Relaxed structures: In4GaAl3P8

In In4GaAl3P8, one Al atom in 6 (site 3 of 3) was replaced by B, Zn or Ge. All runs used one cell of 32 atoms, in which the atoms and the lattice relaxed.

In4GaAl3P8 (Pm), relaxed in r2SCAN+D3(BJ)-ATM:
{"group": "Pm", "cell": {"a": 6.939, "b": 4.006, "c": 13.325, "beta": 100.0}, "sites": [["Al", "1a", 0.0028, 0, 0.0072], ["Al", "1a", 0.7472, 0, 0.2428], ["Al", "1b", 0.2478, 0.5, 0.2427], ["Ga", "1b", 0.5023, 0.5, 0.0071], ["In", "1a", 0.2521, 0, 0.7567], ["In", "1a", 0.4972, 0, 0.4917], ["In", "1b", 0.7523, 0.5, 0.7566], ["In", "1b", 0.9971, 0.5, 0.4915], ["P", "1a", 0.1879, 0, 0.5638], ["P", "1a", 0.4323, 0, 0.2973], ["P", "1a", 0.6877, 0, 0.0626], ["P", "1a", 0.9428, 0, 0.8285], ["P", "1b", 0.1874, 0.5, 0.0624], ["P", "1b", 0.4428, 0.5, 0.8282], ["P", "1b", 0.6879, 0.5, 0.5638], ["P", "1b", 0.9323, 0.5, 0.297]]}

In4GaAl3P8 (Pm), relaxed in HISS:
{"group": "Pm", "cell": {"a": 6.924, "b": 3.999, "c": 13.295, "beta": 100.0}, "sites": [["Al", "1a", 0.0026, 0, 0.0067], ["Al", "1a", 0.7473, 0, 0.243], ["Al", "1b", 0.2479, 0.5, 0.243], ["Ga", "1b", 0.5022, 0.5, 0.0067], ["In", "1a", 0.2522, 0, 0.7565], ["In", "1a", 0.4974, 0, 0.4924], ["In", "1b", 0.7522, 0.5, 0.7564], ["In", "1b", 0.9974, 0.5, 0.4922], ["P", "1a", 0.1878, 0, 0.5637], ["P", "1a", 0.4327, 0, 0.2983], ["P", "1a", 0.6873, 0, 0.0624], ["P", "1a", 0.9424, 0, 0.8274], ["P", "1b", 0.1877, 0.5, 0.0624], ["P", "1b", 0.4425, 0.5, 0.8273], ["P", "1b", 0.6879, 0.5, 0.5637], ["P", "1b", 0.9326, 0.5, 0.298]]}

In4GaAl3P8 (Pm), relaxed in HSE06:
{"group": "Pm", "cell": {"a": 6.961, "b": 4.019, "c": 13.366, "beta": 100.0}, "sites": [["Al", "1a", 0.0026, 0, 0.0071], ["Al", "1a", 0.7474, 0, 0.2429], ["Al", "1b", 0.2477, 0.5, 0.2427], ["Ga", "1b", 0.5024, 0.5, 0.007], ["In", "1a", 0.2521, 0, 0.7566], ["In", "1a", 0.4973, 0, 0.492], ["In", "1b", 0.7524, 0.5, 0.7566], ["In", "1b", 0.9972, 0.5, 0.4918], ["P", "1a", 0.1878, 0, 0.5637], ["P", "1a", 0.4324, 0, 0.2976], ["P", "1a", 0.6881, 0, 0.0627], ["P", "1a", 0.9427, 0, 0.8281], ["P", "1b", 0.187, 0.5, 0.0625], ["P", "1b", 0.4426, 0.5, 0.8276], ["P", "1b", 0.6879, 0.5, 0.5637], ["P", "1b", 0.9324, 0.5, 0.2974]]}

B substituting for Al (site 3 of 3) in In4GaAl3P8 (Pm), 1 in 6, relaxed in r2SCAN:
32
Lattice="6.8959 3.9823 -0.0014 6.8959 -3.9823 -0.0014 -4.5946 0 -13.0587" pbc="T T T"
P 5.743 -1.983 -10.86
P 2.308 0 -10.861
P 5.743 1.983 -10.86
P 9.196 0 -10.83
In 3.45 -1.989 -9.888
In 0.001 0 -9.862
In 6.895 0 -9.89
In 3.45 1.989 -9.888
P 3.447 -1.997 -7.371
P 6.905 0 -7.372
P 3.447 1.997 -7.371
P 0.002 0 -7.271
In 4.6 0 -6.44
In 8.068 -1.956 -6.347
In 11.454 0 -6.35
In 8.068 1.956 -6.347
P 4.601 0 -3.9
P 8.161 -1.797 -3.785
P 11.272 0 -3.79
P 8.161 1.797 -3.785
Al 5.739 -1.976 -3.167
Al 2.321 0 -3.167
Al 5.739 1.976 -3.167
B 9.202 0 -3.115
P 9.19 0 -1.081
P 5.746 -1.994 -0.822
P 2.296 0 -0.824
P 5.746 1.994 -0.822
Ga 3.434 -2.014 -0.16
Al 6.91 0 -0.158
Ga 3.434 2.014 -0.16
Al -0.002 0 -0.101

B substituting for Al (site 3 of 3) in In4GaAl3P8 (Pm), 1 in 6, relaxed in PBEsol:
32
Lattice="6.8716 3.9682 -0.0019 6.8716 -3.9682 -0.0019 -4.5775 0 -12.9973" pbc="T T T"
P 5.723 -1.977 -10.808
P 2.299 0 -10.808
P 9.165 0 -10.776
P 5.723 1.977 -10.808
In 3.438 -1.981 -9.84
In 0.001 0 -9.81
In 6.871 0 -9.843
In 3.438 1.981 -9.84
P 3.435 -1.99 -7.336
P 6.883 0 -7.337
P 3.435 1.99 -7.336
P 0.003 0 -7.228
In 4.584 0 -6.412
In 8.041 -1.947 -6.312
In 11.413 0 -6.316
In 8.041 1.947 -6.312
P 4.586 0 -3.886
P 8.143 -1.774 -3.761
P 11.216 0 -3.769
P 8.143 1.774 -3.761
Al 5.721 -1.972 -3.159
Al 2.311 0 -3.16
Al 5.721 1.972 -3.159
B 9.172 0 -3.114
P 9.16 0 -1.09
P 5.723 -1.987 -0.817
P 2.291 0 -0.819
P 5.723 1.987 -0.817
Ga 10.29 -1.957 -0.166
Al 6.891 0 -0.165
Ga 10.29 1.957 -0.166
Al -0.001 0 -0.105

B substituting for Al (site 3 of 3) in In4GaAl3P8 (Pm), 1 in 6, relaxed in r2SCAN+D3(BJ)-ATM:
32
Lattice="6.8706 3.9678 -0.0015 6.8706 -3.9678 -0.0015 -4.5777 0 -13.0167" pbc="T T T"
P 5.722 -1.977 -10.827
P 2.299 0 -10.828
P 9.163 0 -10.797
P 5.722 1.977 -10.827
In 3.438 -1.981 -9.856
In 6.869 0 -9.858
In 3.438 1.981 -9.856
In 0.001 0 -9.829
P 3.434 -1.989 -7.348
P 6.88 0 -7.349
P 3.434 1.989 -7.348
P 0.002 0 -7.248
In 4.583 0 -6.417
In 8.038 -1.949 -6.324
In 11.412 0 -6.327
In 8.038 1.949 -6.324
P 4.584 0 -3.886
P 8.131 -1.791 -3.771
P 11.231 0 -3.777
P 8.131 1.791 -3.771
Al 5.719 -1.971 -3.158
Al 2.311 0 -3.158
Al 5.719 1.971 -3.158
B 9.169 0 -3.104
P 9.157 0 -1.077
P 5.725 -1.987 -0.82
P 2.288 0 -0.822
P 5.725 1.987 -0.82
Ga 3.421 -2.007 -0.161
Al 6.885 0 -0.159
Ga 3.421 2.007 -0.161
Al -0.001 0 -0.103

B substituting for Al (site 3 of 3) in In4GaAl3P8 (Pm), 1 in 6, relaxed in HISS:
32
Lattice="6.8545 3.9589 -0.0017 6.8545 -3.9589 -0.0017 -4.5664 0 -12.9839" pbc="T T T"
P 5.709 -1.971 -10.789
P 2.294 0 -10.786
P 9.142 0 -10.757
P 5.709 1.971 -10.789
In 3.43 -1.977 -9.828
In -0.001 0 -9.805
In 6.854 0 -9.831
In 3.43 1.977 -9.828
P 3.427 -1.984 -7.327
P 6.863 0 -7.329
P 3.427 1.984 -7.327
P 0.003 0 -7.229
In 4.573 0 -6.407
In 8.02 -1.944 -6.318
In 11.386 0 -6.32
In 8.02 1.944 -6.318
P 4.573 0 -3.886
P 8.115 -1.781 -3.774
P 11.199 0 -3.779
P 8.115 1.781 -3.774
Al 5.705 -1.965 -3.151
Al 2.307 0 -3.15
Al 5.705 1.965 -3.151
B 9.147 0 -3.107
P 9.138 0 -1.077
P 5.71 -1.982 -0.817
P 2.285 0 -0.818
P 5.71 1.982 -0.817
Ga 10.267 -1.955 -0.158
Al 6.872 0 -0.154
Ga 10.267 1.955 -0.158
Al -0.001 0 -0.095

B substituting for Al (site 3 of 3) in In4GaAl3P8 (Pm), 1 in 6, relaxed in HSE06:
32
Lattice="6.8901 3.9793 -0.0013 6.8901 -3.9793 -0.0013 -4.591 0 -13.0533" pbc="T T T"
P 2.306 0 -10.854
P 5.738 -1.982 -10.849
P 9.188 0 -10.822
P 5.738 1.982 -10.849
In 3.447 -1.987 -9.883
In 0.001 0 -9.857
In 6.889 0 -9.883
In 3.447 1.987 -9.883
P 3.444 -1.995 -7.366
P 6.899 0 -7.366
P 3.444 1.995 -7.366
P 0.003 0 -7.266
In 4.596 0 -6.436
In 8.062 -1.954 -6.345
In 11.444 0 -6.348
In 8.062 1.954 -6.345
P 4.596 0 -3.899
P 8.158 -1.788 -3.787
P 11.255 0 -3.79
P 8.158 1.788 -3.787
Al 5.735 -1.975 -3.165
Al 2.317 0 -3.166
Al 5.735 1.975 -3.165
B 9.193 0 -3.121
P 9.181 0 -1.089
P 5.744 -1.992 -0.822
P 2.292 0 -0.825
P 5.744 1.992 -0.822
Ga 10.32 -1.965 -0.162
Al 6.908 0 -0.16
Ga 10.32 1.965 -0.162
Al -0.001 0 -0.1

Zn substituting for Al (site 3 of 3) in In4GaAl3P8 (Pm), 1 in 6, relaxed in r2SCAN:
32
Lattice="6.9241 4.016 -0.0039 6.9241 -4.016 -0.0039 -4.6088 0 -13.2022" pbc="T T T"
P 5.781 -2.009 -10.953
P 2.317 0 -10.951
P 9.242 0 -10.958
P 5.781 2.009 -10.953
In 3.466 -2.008 -9.98
In 0.004 0 -9.986
In 6.928 0 -9.982
In 3.466 2.008 -9.98
P 0.008 0 -7.465
P 3.465 -2.013 -7.448
P 6.938 0 -7.449
P 3.465 2.013 -7.448
In 4.617 0 -6.461
In 8.073 -2.017 -6.435
In 11.551 0 -6.44
In 8.073 2.017 -6.435
P 8.083 -2.007 -3.919
P 4.619 0 -3.92
P 11.542 0 -3.926
P 8.083 2.007 -3.919
Al 5.782 -2.031 -3.232
Al 2.279 0 -3.232
Zn 9.229 0 -3.213
Al 5.782 2.031 -3.232
P 5.772 -2.006 -0.841
P 2.313 0 -0.841
P 9.233 0 -0.841
P 5.772 2.006 -0.841
Ga 10.374 -1.987 -0.124
Al -0.003 0 -0.12
Al 6.94 0 -0.121
Ga 10.374 1.987 -0.124

Zn substituting for Al (site 3 of 3) in In4GaAl3P8 (Pm), 1 in 6, relaxed in PBEsol:
32
Lattice="6.8984 4.0016 -0.0042 6.8984 -4.0016 -0.0042 -4.591 0 -13.1443" pbc="T T T"
P 5.76 -2.002 -10.903
P 2.309 0 -10.901
P 9.208 0 -10.909
P 5.76 2.002 -10.903
In 3.454 -2.001 -9.933
In 0.005 0 -9.939
In 6.903 0 -9.936
In 3.454 2.001 -9.933
P 3.452 -2.007 -7.414
P 0.008 0 -7.429
P 6.914 0 -7.415
P 3.452 2.007 -7.414
In 8.044 -2.01 -6.405
In 4.6 0 -6.434
In 11.509 0 -6.411
In 8.044 2.01 -6.405
P 8.06 -1.988 -3.898
P 4.602 0 -3.905
P 11.486 0 -3.906
P 8.06 1.988 -3.898
Al 5.761 -2.026 -3.224
Al 2.27 0 -3.223
Zn 9.196 0 -3.203
Al 5.761 2.026 -3.224
P 5.747 -1.999 -0.837
P 2.308 0 -0.836
P 9.202 0 -0.847
P 5.747 1.999 -0.837
Ga 10.334 -1.98 -0.126
Al -0.002 0 -0.125
Al 6.915 0 -0.126
Ga 10.334 1.98 -0.126

Zn substituting for Al (site 3 of 3) in In4GaAl3P8 (Pm), 1 in 6, relaxed in r2SCAN+D3(BJ)-ATM:
32
Lattice="6.8983 4.001 -0.0037 6.8983 -4.001 -0.0037 -4.592 0 -13.1578" pbc="T T T"
P 5.759 -2.002 -10.918
P 2.308 0 -10.917
P 9.207 0 -10.923
P 5.759 2.002 -10.918
In 0.004 0 -9.952
In 3.453 -2.001 -9.946
In 6.902 0 -9.948
In 3.453 2.001 -9.946
P 3.452 -2.006 -7.423
P 0.008 0 -7.44
P 6.912 0 -7.424
P 3.452 2.006 -7.423
In 8.043 -2.009 -6.41
In 4.6 0 -6.437
In 11.508 0 -6.415
In 8.043 2.009 -6.41
P 8.054 -1.998 -3.902
P 4.602 0 -3.905
P 11.497 0 -3.909
P 8.054 1.998 -3.902
Al 5.76 -2.024 -3.221
Al 2.271 0 -3.221
Zn 9.196 0 -3.203
Al 5.76 2.024 -3.221
P 5.75 -1.999 -0.838
P 2.305 0 -0.838
P 9.199 0 -0.839
P 5.75 1.999 -0.838
Ga 10.335 -1.98 -0.126
Al -0.003 0 -0.122
Al 6.914 0 -0.123
Ga 10.335 1.98 -0.126

Zn substituting for Al (site 3 of 3) in In4GaAl3P8 (Pm), 1 in 6, relaxed in HSE06:
32
Lattice="6.951 4.0061 0.0007 6.951 -4.0061 0.0007 -4.6355 0 -13.1927" pbc="T T T"
P 5.792 -2.004 -10.929
P 2.315 0 -10.934
P 9.267 0 -10.937
P 5.792 2.004 -10.929
In 3.476 -2.003 -9.969
In 0.003 0 -9.978
In 6.953 0 -9.968
In 3.476 2.003 -9.969
P -0.002 0 -7.458
P 3.471 -2.008 -7.437
P 6.955 0 -7.435
P 3.471 2.008 -7.437
In 4.634 0 -6.452
In 8.105 -2.013 -6.429
In 11.597 0 -6.43
In 8.105 2.013 -6.429
P 8.102 -2.009 -3.915
P 4.632 0 -3.913
P 11.589 0 -3.918
P 8.102 2.009 -3.915
Al 5.805 -2.03 -3.228
Al 2.288 0 -3.229
Zn 9.269 0 -3.215
Al 5.805 2.03 -3.228
P 5.794 -2.001 -0.835
P 2.317 0 -0.837
P 9.264 0 -0.821
P 5.794 2.001 -0.835
Ga 3.467 -2.023 -0.118
Al -0.001 0 -0.12
Al 6.968 0 -0.115
Ga 3.467 2.023 -0.118

Ge substituting for Al (site 3 of 3) in In4GaAl3P8 (Pm), 1 in 6, spin-polarized, relaxed in r2SCAN:
32
Lattice="6.9859 4.0402 -0.0003 6.9859 -4.0402 -0.0003 -4.6567 0 -13.1166" pbc="T T T"
P 5.818 -2.009 -10.867
P 2.342 0 -10.87
P 5.818 2.009 -10.867
P 9.317 0 -10.849
In -0.001 0 -9.961
In 3.493 -2.019 -9.919
In 6.987 0 -9.918
In 3.493 2.019 -9.919
P 3.495 -2.019 -7.378
P -0.001 0 -7.418
P 6.989 0 -7.376
P 3.495 2.019 -7.378
In 8.146 -2.032 -6.453
In 11.651 0 -6.453
In 8.146 2.032 -6.453
In 4.659 0 -6.438
P 8.117 -2.091 -3.895
P 4.662 0 -3.88
P 11.701 0 -3.894
P 8.117 2.091 -3.895
Ge 9.301 0 -3.253
Al 5.82 -2.027 -3.172
Al 2.331 0 -3.173
Al 5.82 2.027 -3.172
P 5.826 -2.022 -0.806
P 2.328 0 -0.808
P 9.315 0 -0.846
P 5.826 2.022 -0.806
Ga 3.497 -2.018 -0.107
Al 0 0 -0.084
Al 6.98 0 -0.107
Ga 3.497 2.018 -0.107

Ge substituting for Al (site 3 of 3) in In4GaAl3P8 (Pm), 1 in 6, spin-polarized, relaxed in PBEsol:
32
Lattice="6.9694 4.0262 0.0002 6.9694 -4.0262 0.0002 -4.6466 0 -13.0584" pbc="T T T"
P 5.802 -2.003 -10.817
P 2.336 0 -10.82
P 9.292 0 -10.797
P 5.802 2.003 -10.817
In 3.485 -2.013 -9.877
In 0 0 -9.915
In 6.968 0 -9.877
In 3.485 2.013 -9.877
P 0.002 0 -7.378
P 3.487 -2.012 -7.347
P 6.97 0 -7.346
P 3.487 2.012 -7.347
In 8.128 -2.02 -6.426
In 4.647 0 -6.413
In 11.625 0 -6.43
In 8.128 2.02 -6.426
P 8.105 -2.059 -3.873
P 4.647 0 -3.866
P 11.669 0 -3.878
P 8.105 2.059 -3.873
Al 5.806 -2.011 -3.156
Al 2.328 0 -3.156
Ge 9.292 0 -3.227
Al 5.806 2.011 -3.156
P 5.807 -2.015 -0.797
P 2.321 0 -0.798
P 9.291 0 -0.834
P 5.807 2.015 -0.797
Ga 3.484 -2.009 -0.113
Al -0.002 0 -0.09
Al 6.961 0 -0.115
Ga 3.484 2.009 -0.113

Ge substituting for Al (site 3 of 3) in In4GaAl3P8 (Pm), 1 in 6, spin-polarized, relaxed in r2SCAN+D3(BJ)-ATM:
32
Lattice="6.9601 4.0256 -0.0007 6.9601 -4.0256 -0.0007 -4.6387 0 -13.0669" pbc="T T T"
P 5.796 -2.001 -10.829
P 2.334 0 -10.831
P 9.283 0 -10.81
P 5.796 2.001 -10.829
In 3.481 -2.012 -9.881
In -0.001 0 -9.925
In 6.962 0 -9.881
In 3.481 2.012 -9.881
P 3.483 -2.011 -7.35
P -0.001 0 -7.391
P 3.483 2.011 -7.35
P 6.964 0 -7.348
In 8.116 -2.025 -6.427
In 4.643 0 -6.411
In 11.609 0 -6.427
In 8.116 2.025 -6.427
P 8.088 -2.081 -3.877
P 4.646 0 -3.863
P 11.655 0 -3.877
P 8.088 2.081 -3.877
Al 5.798 -2.019 -3.16
Al 2.325 0 -3.16
Ge 9.266 0 -3.244
Al 5.798 2.019 -3.16
P 5.804 -2.015 -0.802
P 2.32 0 -0.804
P 9.28 0 -0.847
P 5.804 2.015 -0.802
Ga 3.484 -2.011 -0.111
Al 0 0 -0.086
Al 6.955 0 -0.111
Ga 3.484 2.011 -0.111
